Relaxed structures: Cs5CuBi2

Films of Cs5CuBi2 with (10-10) faces were cut to different thicknesses. Each has the bulk's composition, and bare surfaces. Indices refer to the conventional cell of the ordered crystal (R-3m). The in-plane lattice was held at the bulk's, and all atoms relaxed.

The (10-10) surface of Cs5CuBi2 (R-3m), 5.6 Å film, relaxed in r2SCAN:
24
Lattice="30.1461 0 0 0 6.5641 0 0 0 16.7186" pbc="T T F"
Cs 15.567 3.282 4.538
Cs 20.702 3.282 5.58
Cs 8.619 3.282 6.146
Cs 11.081 0 6.182
Cs 4.191 3.282 6.584
Cs 29.984 3.282 6.8
Bi 12.619 3.282 7.023
Cu 15.074 3.282 7.723
Bi 17.629 3.282 7.858
Cs 25.048 0 8.114
Bi 7.608 0 8.217
Cu 5.024 0 8.359
Cs 20.097 0 8.359
Bi 2.441 0 8.502
Cs 15.146 0 8.605
Bi 22.565 3.282 8.86
Cu 25.12 3.282 8.996
Bi 27.576 3.282 9.695
Cs 10.21 3.282 9.918
Cs 5.858 3.282 10.135
Cs 29.114 0 10.536
Cs 1.43 3.282 10.572
Cs 19.493 3.282 11.138
Cs 24.627 3.282 12.181

The (10-10) surface of Cs5CuBi2 (R-3m), 5.6 Å film, relaxed in PBEsol:
24
Lattice="29.7076 0 0 0 6.4404 0 0 0 16.7186" pbc="T T F"
Cs 15.372 3.22 4.627
Cs 20.398 3.22 5.595
Cs 8.462 3.22 6.144
Cs 10.928 0 6.169
Cs 4.066 3.22 6.627
Cs 29.514 3.22 6.856
Bi 12.436 3.22 7.003
Cu 14.864 3.22 7.758
Bi 17.411 3.22 7.883
Cs 24.671 0 8.097
Bi 7.522 0 8.201
Cu 4.951 0 8.359
Cs 19.805 0 8.359
Bi 2.38 0 8.517
Cs 14.939 0 8.621
Bi 22.199 3.22 8.835
Cu 24.746 3.22 8.96
Bi 27.174 3.22 9.715
Cs 10.096 3.22 9.862
Cs 5.836 3.22 10.092
Cs 28.682 0 10.55
Cs 1.441 3.22 10.575
Cs 19.212 3.22 11.124
Cs 24.238 3.22 12.091

The (10-10) surface of Cs5CuBi2 (R-3m), 9.3 Å film, relaxed in r2SCAN:
40
Lattice="30.1461 0 0 0 6.5641 0 0 0 20.4372" pbc="T T F"
Cs 9.043 3.282 5.102
Cs 25.127 0 5.317
Cs 1.123 3.282 5.867
Cs 5.064 3.282 6.232
Bi 27.714 3.282 6.582
Cs 14.482 3.282 6.656
Cs 19.408 3.282 6.72
Bi 7.582 0 6.948
Cu 25.253 3.282 6.948
Cu 5.07 0 7.628
Bi 22.838 3.282 7.563
Cs 28.812 0 8.114
Bi 2.565 0 8.198
Cs 11.192 0 8.153
Cs 16.506 0 8.793
Cs 8.676 3.282 9.331
Cs 23.853 0 9.411
Bi 12.527 3.282 9.959
Cs 4.06 3.282 10.106
Cs 0 3.282 10.219
Cu 15.073 3.282 10.219
Cs 26.086 3.282 10.331
Bi 17.619 3.282 10.478
Cs 6.293 0 11.026
Cs 21.47 3.282 11.106
Cs 13.64 0 11.644
Bi 27.581 0 12.239
Cs 1.334 0 12.323
Cs 18.954 0 12.284
Cu 25.076 0 12.81
Bi 7.308 3.282 12.874
Bi 22.564 0 13.489
Cu 4.893 3.282 13.49
Cs 10.738 3.282 13.717
Cs 15.664 3.282 13.781
Bi 2.432 3.282 13.855
Cs 25.082 3.282 14.205
Cs 29.023 3.282 14.57
Cs 5.019 0 15.121
Cs 21.103 3.282 15.336

The (10-10) surface of Cs5CuBi2 (R-3m), 9.3 Å film, relaxed in PBEsol:
40
Lattice="29.7076 0 0 0 6.4404 0 0 0 20.4372" pbc="T T F"
Cs 8.946 3.22 5.165
Cs 24.793 0 5.408
Cs 1.134 3.22 5.986
Cs 5.019 3.22 6.318
Bi 27.334 3.22 6.603
Cs 14.256 3.22 6.697
Cs 19.12 3.22 6.806
Bi 7.486 0 6.979
Cu 24.88 3.22 6.966
Bi 22.492 3.22 7.649
Cu 4.994 0 7.686
Cs 11.044 0 8.146
Cs 28.386 0 8.136
Bi 2.507 0 8.275
Cs 16.292 0 8.826
Cs 8.552 3.22 9.315
Cs 23.449 0 9.444
Bi 12.324 3.22 9.934
Cs 0 3.22 10.219
Cs 3.986 3.22 10.156
Cu 14.854 3.22 10.219
Cs 25.722 3.22 10.281
Bi 17.384 3.22 10.503
Cs 6.258 0 10.993
Cs 21.156 3.22 11.123
Cs 13.416 0 11.611
Bi 27.201 0 12.162
Cs 1.321 0 12.301
Cs 18.664 0 12.291
Cu 24.714 0 12.751
Bi 7.216 3.22 12.788
Bi 22.222 0 13.458
Cu 4.827 3.22 13.471
Cs 10.587 3.22 13.631
Cs 15.452 3.22 13.741
Bi 2.373 3.22 13.834
Cs 24.689 3.22 14.119
Cs 28.573 3.22 14.452
Cs 4.915 0 15.029
Cs 20.762 3.22 15.272
